Relaxed structures: CdZnAl4O8

In CdZnAl4O8, every Zn atom was replaced by Mg, Cu or Sn. Each began in the structure of CdZnAl4O8, and the atoms and the lattice relaxed within its symmetry.

CdSnAl4O8 (F-43m), held on the lattice of CdZnAl4O8, relaxed in PBE (VASP):
{"group": "F-43m", "cell": {"a": 8.337}, "sites": [["Al", "16e", 0.1255, 0.1255, 0.1255], ["Cd", "4b", 0, 0, 0.5], ["O", "16e", 0.1027, 0.1027, 0.8973], ["O", "16e", 0.1453, 0.1453, 0.3547], ["Sn", "4d", 0.25, 0.25, 0.75]]}
